Relaxed structures: AgAlS2

In AgAlS2, one Al atom in 8 was replaced by Na or Rh. All runs used one cell of 32 atoms, in which the atoms and the lattice relaxed.

Na substituting for Al in AgAlS2 (I-42d), 1 in 8, spin-polarized, relaxed in r2SCAN:
{"group": "I-4", "cell": {"a": 8.071, "c": 21.33}, "sites": [["Ag", "4e", 0, 0, 0.2478], ["Ag", "4f", 0, 0.5, 0.5123], ["Ag", "8g", 0.2467, 0.2495, 0.3775], ["Al", "2a", 0, 0, 0], ["Al", "2b", 0, 0, 0.5], ["Al", "2c", 0, 0.5, 0.25], ["Al", "8g", 0.2327, 0.2518, 0.1219], ["Na", "2d", 0, 0.5, 0.75], ["S", "8g", 0.0135, 0.2399, 0.0555], ["S", "8g", 0.0201, 0.7578, 0.8236], ["S", "8g", 0.0232, 0.7263, 0.3131], ["S", "8g", 0.0297, 0.2206, 0.5646]]}

Na substituting for Al in AgAlS2 (I-42d), 1 in 8, spin-polarized, relaxed in PBEsol:
{"group": "I-4", "cell": {"a": 7.933, "c": 21.505}, "sites": [["Ag", "4e", 0, 0, 0.2473], ["Ag", "4f", 0, 0.5, 0.5114], ["Ag", "8g", 0.243, 0.2525, 0.378], ["Al", "2a", 0, 0, 0], ["Al", "2b", 0, 0, 0.5], ["Al", "2c", 0, 0.5, 0.25], ["Al", "8g", 0.234, 0.2507, 0.1224], ["Na", "2d", 0, 0.5, 0.75], ["S", "8g", 0.0119, 0.2435, 0.0556], ["S", "8g", 0.0144, 0.7593, 0.8237], ["S", "8g", 0.0206, 0.7314, 0.3126], ["S", "8g", 0.0242, 0.2242, 0.5649]]}

Na substituting for Al in AgAlS2 (I-42d), 1 in 8, spin-polarized, relaxed in HSE06:
{"group": "I-4", "cell": {"a": 8.074, "c": 21.541}, "sites": [["Ag", "4e", 0, 0, 0.2488], ["Ag", "4f", 0, 0.5, 0.5103], ["Ag", "8g", 0.2378, 0.7505, 0.6223], ["Al", "2a", 0, 0, 0], ["Al", "2b", 0, 0, 0.5], ["Al", "2c", 0, 0.5, 0.25], ["Al", "8g", 0.2252, 0.2558, 0.1207], ["Na", "2d", 0, 0.5, 0.75], ["S", "8g", 0.0079, 0.2382, 0.0558], ["S", "8g", 0.0223, 0.7241, 0.3134], ["S", "8g", 0.0235, 0.7669, 0.8229], ["S", "8g", 0.0363, 0.2202, 0.5643]]}

Na substituting for Al in AgAlS2 (I-42d), 1 in 8, spin-polarized, relaxed in HISS:
{"group": "I-4", "cell": {"a": 8.053, "c": 21.463}, "sites": [["Ag", "4e", 0, 0, 0.2486], ["Ag", "4f", 0, 0.5, 0.5108], ["Ag", "8g", 0.2382, 0.7525, 0.6223], ["Al", "2a", 0, 0, 0], ["Al", "2b", 0, 0, 0.5], ["Al", "2c", 0, 0.5, 0.25], ["Al", "8g", 0.2247, 0.2562, 0.1205], ["Na", "2d", 0, 0.5, 0.75], ["S", "8g", 0.0084, 0.2378, 0.0557], ["S", "8g", 0.0236, 0.7234, 0.3133], ["S", "8g", 0.0238, 0.7679, 0.8231], ["S", "8g", 0.0374, 0.2193, 0.5644]]}

Rh substituting for Al in AgAlS2 (I-42d), 1 in 8, spin-polarized, relaxed in r2SCAN:
{"group": "I-4", "cell": {"a": 8.075, "c": 20.856}, "sites": [["Ag", "4e", 0, 0, 0.2444], ["Ag", "4f", 0, 0.5, 0.5032], ["Ag", "8g", 0.2479, 0.7509, 0.1247], ["Al", "2a", 0, 0, 0], ["Al", "2b", 0, 0, 0.5], ["Al", "2c", 0, 0.5, 0.25], ["Al", "8g", 0.2477, 0.251, 0.1247], ["Rh", "2d", 0, 0.5, 0.75], ["S", "8g", 0.0207, 0.7321, 0.8144], ["S", "8g", 0.0214, 0.2302, 0.0612], ["S", "8g", 0.0222, 0.7293, 0.3119], ["S", "8g", 0.0228, 0.2259, 0.5632]]}

Rh substituting for Al in AgAlS2 (I-42d), 1 in 8, spin-polarized, relaxed in PBEsol:
{"group": "I-4", "cell": {"a": 7.929, "c": 21.018}, "sites": [["Ag", "4e", 0, 0, 0.2434], ["Ag", "4f", 0, 0.5, 0.5031], ["Ag", "8g", 0.2451, 0.7489, 0.1245], ["Al", "2a", 0, 0, 0], ["Al", "2b", 0, 0, 0.5], ["Al", "2c", 0, 0.5, 0.25], ["Al", "8g", 0.2493, 0.2493, 0.1253], ["Rh", "2d", 0, 0.5, 0.75], ["S", "8g", 0.0148, 0.732, 0.8138], ["S", "8g", 0.0175, 0.2298, 0.5634], ["S", "8g", 0.0192, 0.7344, 0.3114], ["S", "8g", 0.0194, 0.2341, 0.0613]]}

Rh substituting for Al in AgAlS2 (I-42d), 1 in 8, spin-polarized, relaxed in HSE06:
{"group": "I-4", "cell": {"a": 8.063, "c": 21.102}, "sites": [["Ag", "4e", 0, 0, 0.244], ["Ag", "4f", 0, 0.5, 0.5022], ["Ag", "8g", 0.2447, 0.2519, 0.3757], ["Al", "2a", 0, 0, 0], ["Al", "2b", 0, 0, 0.5], ["Al", "2c", 0, 0.5, 0.25], ["Al", "8g", 0.2487, 0.2498, 0.1242], ["Rh", "2d", 0, 0.5, 0.75], ["S", "8g", 0.0189, 0.7292, 0.8158], ["S", "8g", 0.0224, 0.2289, 0.0614], ["S", "8g", 0.023, 0.2257, 0.5627], ["S", "8g", 0.0257, 0.7291, 0.3114]]}

Rh substituting for Al in AgAlS2 (I-42d), 1 in 8, spin-polarized, relaxed in HISS:
{"group": "I-4", "cell": {"a": 8.05, "c": 21.026}, "sites": [["Ag", "4e", 0, 0, 0.2451], ["Ag", "4f", 0, 0.5, 0.5024], ["Ag", "8g", 0.2444, 0.251, 0.3759], ["Al", "2a", 0, 0, 0], ["Al", "2b", 0, 0, 0.5], ["Al", "2c", 0, 0.5, 0.25], ["Al", "8g", 0.2478, 0.2502, 0.124], ["Rh", "2d", 0, 0.5, 0.75], ["S", "8g", 0.0198, 0.7308, 0.8162], ["S", "8g", 0.0226, 0.2284, 0.0612], ["S", "8g", 0.0243, 0.2248, 0.5627], ["S", "8g", 0.0264, 0.7279, 0.3116]]}
